Relaxed structures: InGaN2

One point defect at a time was put into InGaN2: Ga vacancy (site 1 of 2); In-on-Ga antisite (site 1 of 2); Ga vacancy (site 2 of 2). The perfect cell has 32 atoms. Its lattice was held, and the atoms relaxed.

InGaN2 (Amm2), relaxed in HSE06:
{"group": "Amm2", "cell": {"a": 3.34, "b": 13.441, "c": 9.467}, "sites": [["Ga", "4d", 0, 0.1317, 0.8735], ["Ga", "4e", 0.5, 0.2464, 0.1267], ["In", "2b", 0.5, 0, 0.1064], ["In", "2b", 0.5, 0, 0.6452], ["In", "4d", 0, 0.1284, 0.3776], ["N", "2a", 0, 0, 0.5078], ["N", "2a", 0, 0, 0.9647], ["N", "4d", 0, 0.2419, 0.0115], ["N", "4e", 0.5, 0.1275, 0.2397], ["N", "4e", 0.5, 0.1396, 0.759]]}

InGaN2 (Amm2), relaxed in PBEsol:
{"group": "Amm2", "cell": {"a": 3.339, "b": 13.445, "c": 9.473}, "sites": [["Ga", "4d", 0, 0.1319, 0.8734], ["Ga", "4e", 0.5, 0.2466, 0.1264], ["In", "2b", 0.5, 0, 0.1062], ["In", "2b", 0.5, 0, 0.646], ["In", "4d", 0, 0.1284, 0.3778], ["N", "2a", 0, 0, 0.508], ["N", "2a", 0, 0, 0.9638], ["N", "4d", 0, 0.2417, 0.0118], ["N", "4e", 0.5, 0.1277, 0.2393], ["N", "4e", 0.5, 0.1401, 0.7593]]}

InGaN2 (Amm2), relaxed in r2SCAN+rVV10:
{"group": "Amm2", "cell": {"a": 3.333, "b": 13.435, "c": 9.457}, "sites": [["Ga", "4d", 0, 0.1322, 0.8732], ["Ga", "4e", 0.5, 0.2463, 0.1265], ["In", "2b", 0.5, 0, 0.1053], ["In", "2b", 0.5, 0, 0.6472], ["In", "4d", 0, 0.1283, 0.378], ["N", "2a", 0, 0, 0.5088], ["N", "2a", 0, 0, 0.9622], ["N", "4d", 0, 0.2415, 0.012], ["N", "4e", 0.5, 0.1274, 0.2391], ["N", "4e", 0.5, 0.1406, 0.7594]]}

A neutral Ga vacancy (site 1 of 2) in InGaN2 (Amm2), 32-atom cell, spin-polarized, relaxed in HSE06:
31
Lattice="-6.6796 0 0 3.3398 -6.7204 4.7335 -3.3398 6.7204 4.7335" pbc="T T T"
N -3.34 0.014 0.32
N -5.008 -1.845 2.278
N -1.672 -1.845 2.278
N -4.778 1.885 2.428
N -1.902 1.885 2.428
In -5 0.017 3.376
In -1.68 0.017 3.376
Ga -1.623 -3.388 3.481
Ga 1.623 -3.388 3.481
Ga -4.979 3.413 3.577
Ga -1.701 3.413 3.577
N -3.34 -3.217 4.403
N 0 -3.452 4.599
N -6.68 3.482 4.631
N -3.34 -0.085 4.708
N -6.68 0.002 4.666
N -3.34 3.461 4.694
N -3.34 6.446 4.881
Ga 0 -4.935 5.903
In 0 -1.725 5.896
In -6.68 1.735 5.882
In -3.34 1.669 5.864
Ga -6.68 4.969 5.924
In -3.34 -1.786 5.966
Ga -3.34 4.883 5.987
N -5.026 -1.726 7.219
N -1.654 -1.726 7.219
N -5.006 1.724 7.184
N -1.674 1.724 7.184
In -4.971 0.024 8.432
In -1.709 0.024 8.432

A neutral Ga vacancy (site 1 of 2) in InGaN2 (Amm2), 32-atom cell, spin-polarized, relaxed in PBEsol:
31
Lattice="-6.6772 0 0 3.3386 -6.7223 4.7365 -3.3386 6.7223 4.7365" pbc="T T T"
N 0 -0.198 0.235
N -3.339 0.014 0.331
N -5.009 -1.867 2.266
N -1.668 -1.867 2.266
N -4.785 1.89 2.431
N -1.892 1.89 2.431
In -5.011 0.003 3.345
In -1.666 0.003 3.345
Ga -1.653 -3.395 3.506
Ga 1.653 -3.395 3.506
Ga -8.361 3.424 3.57
Ga -4.993 3.424 3.57
N -3.339 -3.262 4.433
N 0 -3.459 4.599
N -6.677 3.484 4.631
N -3.339 -0.067 4.68
N 0 -0.003 4.661
N -3.339 3.451 4.668
Ga 0 -4.933 5.903
In -3.339 -1.801 5.932
In 0 -1.729 5.898
In -6.677 1.729 5.885
In -3.339 1.67 5.879
Ga -6.677 4.967 5.931
Ga -3.339 4.912 5.958
N -5.014 -1.715 7.219
N -1.664 -1.715 7.219
N -5.004 1.718 7.193
N -1.673 1.718 7.193
In -5.009 0.028 8.474
In -1.668 0.028 8.474

A neutral Ga vacancy (site 1 of 2) in InGaN2 (Amm2), 32-atom cell, spin-polarized, relaxed in r2SCAN:
31
Lattice="-6.6847 0 0 3.3424 -6.7329 4.7417 -3.3424 6.7329 4.7417" pbc="T T T"
N -3.342 0.016 0.343
N -5.012 -1.865 2.278
N -1.673 -1.865 2.278
N -4.792 1.901 2.425
N -1.893 1.901 2.425
In -5.011 0.015 3.36
In -1.674 0.015 3.36
Ga -1.635 -3.399 3.497
Ga 1.635 -3.399 3.497
Ga -8.379 3.426 3.578
Ga -4.991 3.426 3.578
N -3.342 -3.247 4.422
N 0 -3.464 4.605
N -6.685 3.495 4.636
N -3.342 -0.081 4.696
N 0 0.001 4.668
N -3.342 3.467 4.687
N -3.342 6.467 4.924
Ga 0 -4.937 5.915
In 0 -1.728 5.905
In -6.685 1.737 5.89
In -3.342 1.669 5.873
Ga -6.685 4.975 5.937
In -3.342 -1.794 5.963
Ga -3.342 4.888 5.993
N -5.027 -1.722 7.235
N -1.658 -1.722 7.235
N -5.009 1.728 7.2
N -1.676 1.728 7.2
In -4.983 0.03 8.465
In -1.701 0.03 8.465

A neutral Ga vacancy (site 1 of 2) in InGaN2 (Amm2), 32-atom cell, spin-polarized, relaxed in r2SCAN+rVV10:
31
Lattice="-6.6665 0 0 3.3333 -6.7177 4.7286 -3.3333 6.7177 4.7286" pbc="T T T"
N 0 -0.248 0.207
N -3.333 0.014 0.35
N -4.997 -1.868 2.272
N -1.669 -1.868 2.272
N -4.79 1.901 2.409
N -1.876 1.901 2.409
In -5.001 0.014 3.338
In -1.666 0.014 3.338
Ga -1.631 -3.396 3.492
Ga 1.631 -3.396 3.492
Ga -8.352 3.421 3.566
Ga -4.981 3.421 3.566
N -3.333 -3.246 4.419
N 0 -3.455 4.593
N 0 0.001 4.65
N -6.667 3.486 4.622
N -3.333 -0.08 4.671
N -3.333 3.457 4.668
Ga 0 -4.924 5.896
In -3.333 -1.785 5.946
In 0 -1.721 5.888
In -6.667 1.73 5.873
In -3.333 1.662 5.855
Ga -6.666 4.959 5.923
Ga -3.333 4.874 5.976
N -5.014 -1.712 7.218
N -1.653 -1.712 7.218
N -4.995 1.72 7.18
N -1.672 1.72 7.18
In -4.975 0.032 8.451
In -1.692 0.032 8.451

A neutral In-on-Ga antisite (site 1 of 2) in InGaN2 (Amm2), 32-atom cell, relaxed in HSE06:
32
Lattice="-6.6796 0 0 3.3398 -6.7204 4.7335 -3.3398 6.7204 4.7335" pbc="T T T"
N 0 -0.106 0.228
N -3.34 0.008 0.319
N -5.017 -1.854 2.264
N -1.663 -1.854 2.264
N -4.907 1.867 2.374
N -1.773 1.867 2.374
In -4.993 -0.019 3.397
In -1.686 -0.019 3.397
Ga -1.658 -3.382 3.501
Ga 1.658 -3.382 3.501
Ga -8.371 3.41 3.569
Ga -4.988 3.41 3.569
N -3.34 -3.342 4.519
N 0 -3.474 4.616
N -6.68 3.473 4.631
N -3.34 0.004 4.699
N 0 -0.006 4.674
N -3.34 3.466 4.656
Ga 0 -4.954 5.943
In -3.34 -4.939 5.926
In -3.34 -1.714 5.9
In 0 -1.743 5.894
In -6.68 1.728 5.894
In -3.34 1.731 5.901
Ga -3.34 4.945 5.92
Ga -6.68 4.964 5.925
N -5.008 -1.744 7.19
N -1.671 -1.744 7.19
N -5.012 1.72 7.198
N -1.668 1.72 7.198
In -4.991 -0.018 8.422
In -1.689 -0.018 8.422

A neutral In-on-Ga antisite (site 1 of 2) in InGaN2 (Amm2), 32-atom cell, relaxed in PBEsol:
32
Lattice="-6.6772 0 0 3.3386 -6.7223 4.7365 -3.3386 6.7223 4.7365" pbc="T T T"
N 0 -0.109 0.233
N -3.339 0.008 0.329
N -5.015 -1.86 2.262
N -1.662 -1.86 2.262
N -4.902 1.873 2.376
N -1.776 1.873 2.376
In -4.992 -0.02 3.392
In -1.686 -0.02 3.392
Ga -1.656 -3.381 3.505
Ga 1.656 -3.381 3.505
Ga -8.367 3.41 3.575
Ga -4.987 3.41 3.575
N -3.339 -3.342 4.515
N 0 -3.478 4.615
N -6.677 3.477 4.631
N -3.339 0.003 4.7
N 0 -0.006 4.674
N -3.339 3.469 4.657
Ga 0 -4.953 5.945
In -3.339 -4.938 5.93
In -3.339 -1.716 5.903
In 0 -1.743 5.896
In -6.677 1.729 5.896
In -3.339 1.73 5.903
Ga -3.339 4.944 5.926
Ga -6.677 4.964 5.93
N -5.007 -1.747 7.199
N -1.67 -1.747 7.199
N -5.01 1.722 7.205
N -1.667 1.722 7.205
In -4.987 -0.017 8.428
In -1.69 -0.017 8.428

A neutral In-on-Ga antisite (site 1 of 2) in InGaN2 (Amm2), 32-atom cell, relaxed in r2SCAN:
32
Lattice="-6.6847 0 0 3.3424 -6.7329 4.7417 -3.3424 6.7329 4.7417" pbc="T T T"
N 0 -0.111 0.24
N -3.342 0.008 0.337
N -5.021 -1.868 2.263
N -1.663 -1.868 2.263
N -4.906 1.88 2.379
N -1.779 1.88 2.379
In -4.997 -0.02 3.392
In -1.688 -0.02 3.392
Ga -1.658 -3.389 3.506
Ga 1.658 -3.389 3.506
Ga -8.378 3.418 3.577
Ga -4.991 3.418 3.577
N -3.342 -3.346 4.518
N 0 -3.485 4.619
N -6.685 3.484 4.635
N -3.342 0.004 4.703
N 0 -0.007 4.677
N -3.342 3.477 4.661
In -3.342 -4.943 5.937
In -3.342 -1.717 5.909
In 0 -1.747 5.902
In -6.685 1.732 5.902
In -3.342 1.734 5.909
Ga -3.342 4.949 5.932
Ga -6.685 4.97 5.937
Ga 0 -4.959 5.954
N -5.012 -1.749 7.208
N -1.672 -1.749 7.208
N -5.016 1.724 7.214
N -1.669 1.724 7.214
In -4.993 -0.018 8.442
In -1.692 -0.018 8.442

A neutral In-on-Ga antisite (site 1 of 2) in InGaN2 (Amm2), 32-atom cell, relaxed in r2SCAN+rVV10:
32
Lattice="-6.6665 0 0 3.3333 -6.7177 4.7286 -3.3333 6.7177 4.7286" pbc="T T T"
N 0 -0.11 0.245
N -3.333 0.008 0.342
N -5.008 -1.866 2.257
N -1.659 -1.866 2.257
N -4.892 1.878 2.373
N -1.774 1.878 2.373
In -4.983 -0.021 3.377
In -1.683 -0.021 3.377
Ga -1.653 -3.382 3.497
Ga 1.653 -3.382 3.497
Ga -8.355 3.411 3.569
Ga -4.978 3.411 3.569
N -3.333 -3.337 4.504
N 0 -3.478 4.606
N -6.666 3.476 4.622
N -3.333 3.469 4.648
N -3.333 0.004 4.687
N 0 -0.007 4.661
In -3.333 -4.928 5.92
Ga 0 -4.946 5.938
In -3.333 -1.712 5.892
In 0 -1.742 5.884
In -6.667 1.726 5.884
In -3.333 1.729 5.891
Ga -3.333 4.936 5.916
Ga -6.667 4.956 5.921
N -4.999 -1.744 7.189
N -1.668 -1.744 7.189
N -5.002 1.719 7.195
N -1.664 1.719 7.195
In -4.979 -0.018 8.421
In -1.687 -0.018 8.421

A neutral Ga vacancy (site 2 of 2) in InGaN2 (Amm2), 32-atom cell, spin-polarized, relaxed in HSE06:
31
Lattice="-6.6796 0 0 3.3398 -6.7204 4.7335 -3.3398 6.7204 4.7335" pbc="T T T"
N -6.667 0.019 0.333
N -3.352 0.019 0.333
Ga -6.643 1.759 1.246
Ga -3.377 1.759 1.246
N -5.01 -1.649 2.056
N -1.67 -1.874 2.255
N -1.67 1.869 2.288
N -5.01 1.833 2.38
In -5.01 -0.022 3.432
In -1.67 -0.01 3.361
Ga -1.67 -3.416 3.498
Ga -8.35 3.411 3.521
Ga -5.01 3.415 3.526
N -6.678 3.475 4.608
N -3.341 3.475 4.608
N -3.321 -0.023 4.679
N -0.019 -0.023 4.679
N -3.102 -3.495 4.763
N -0.238 -3.495 4.763
In -3.323 -1.745 5.911
In -0.017 -1.745 5.911
In -6.647 1.743 5.852
In -3.372 1.743 5.852
Ga -6.63 4.959 5.875
Ga -3.39 4.959 5.875
N -1.67 1.534 7.054
N -5.01 -1.71 7.196
N -5.01 1.713 7.164
N -1.67 -1.676 7.252
In -5.01 0.016 8.443
In -1.67 0.03 8.51

A neutral Ga vacancy (site 2 of 2) in InGaN2 (Amm2), 32-atom cell, spin-polarized, relaxed in PBEsol:
31
Lattice="-6.6772 0 0 3.3386 -6.7223 4.7365 -3.3386 6.7223 4.7365" pbc="T T T"
N -6.68 0.009 0.326
N -3.335 0.009 0.326
Ga -6.662 1.74 1.239
Ga -3.353 1.74 1.239
N -5.008 -1.705 2.077
N -1.669 -1.887 2.258
N -5.008 1.845 2.349
N -1.669 1.866 2.291
In -5.008 -0.053 3.396
In -1.669 -0.021 3.363
Ga -1.669 -3.42 3.501
Ga -8.346 3.404 3.53
Ga -5.008 3.411 3.531
N -6.672 3.473 4.601
N -3.344 3.473 4.601
N -3.33 -0.006 4.675
N -0.008 -0.006 4.675
N -3.111 -3.502 4.773
N -0.227 -3.502 4.773
In -3.336 -1.732 5.904
In -0.003 -1.732 5.904
In -6.677 1.752 5.886
In -3.339 1.752 5.886
Ga -6.651 4.948 5.892
Ga -3.364 4.948 5.892
N -1.669 1.66 7.128
N -5.008 -1.715 7.206
N -1.669 -1.686 7.236
N -5.008 1.71 7.177
In -5.008 0.013 8.455
In -1.669 0.068 8.467

A neutral Ga vacancy (site 2 of 2) in InGaN2 (Amm2), 32-atom cell, spin-polarized, relaxed in r2SCAN:
31
Lattice="-6.6847 0 0 3.3424 -6.7329 4.7417 -3.3424 6.7329 4.7417" pbc="T T T"
N -6.676 0.015 0.347
N -3.351 0.015 0.347
Ga -6.656 1.761 1.245
Ga -3.371 1.761 1.245
N -5.014 -1.68 2.069
N -1.671 -1.89 2.259
N -1.671 1.881 2.29
N -5.014 1.849 2.369
In -5.014 -0.028 3.419
In -1.671 -0.013 3.358
Ga -1.671 -3.426 3.504
Ga -8.356 3.418 3.529
Ga -5.014 3.423 3.532
N -6.682 3.486 4.61
N -3.345 3.486 4.61
N -3.326 -0.016 4.682
N -0.017 -0.016 4.682
N -3.114 -3.508 4.764
N -0.228 -3.508 4.764
In -3.333 -1.745 5.913
In -0.009 -1.745 5.913
In -6.66 1.752 5.87
In -3.367 1.752 5.87
Ga -6.643 4.96 5.894
Ga -3.384 4.96 5.894
N -1.671 1.566 7.089
N -5.014 -1.714 7.214
N -5.014 1.715 7.184
N -1.671 -1.682 7.256
In -5.014 0.015 8.466
In -1.671 0.036 8.519

A neutral Ga vacancy (site 2 of 2) in InGaN2 (Amm2), 32-atom cell, spin-polarized, relaxed in r2SCAN+rVV10:
31
Lattice="-6.6665 0 0 3.3333 -6.7177 4.7286 -3.3333 6.7177 4.7286" pbc="T T T"
N -6.658 0.011 0.353
N -3.342 0.011 0.353
Ga -6.641 1.758 1.24
Ga -3.359 1.758 1.24
N -5 -1.689 2.073
N -1.667 -1.889 2.253
N -1.667 1.878 2.283
N -5 1.848 2.358
In -1.667 -0.013 3.343
In -5 -0.027 3.405
Ga -1.667 -3.421 3.492
Ga -8.333 3.41 3.52
Ga -5 3.416 3.521
N -6.663 3.477 4.595
N -3.336 3.477 4.595
N -3.116 -3.502 4.741
N -0.217 -3.502 4.741
N -3.315 -0.012 4.668
N -0.018 -0.012 4.668
In -3.326 -1.741 5.891
In -0.007 -1.741 5.891
In -6.648 1.749 5.859
In -3.352 1.749 5.859
Ga -6.626 4.943 5.881
Ga -3.373 4.943 5.881
N -1.667 1.586 7.089
N -5 -1.71 7.194
N -1.667 -1.676 7.233
N -5 1.706 7.164
In -5 0.013 8.445
In -1.667 0.041 8.496
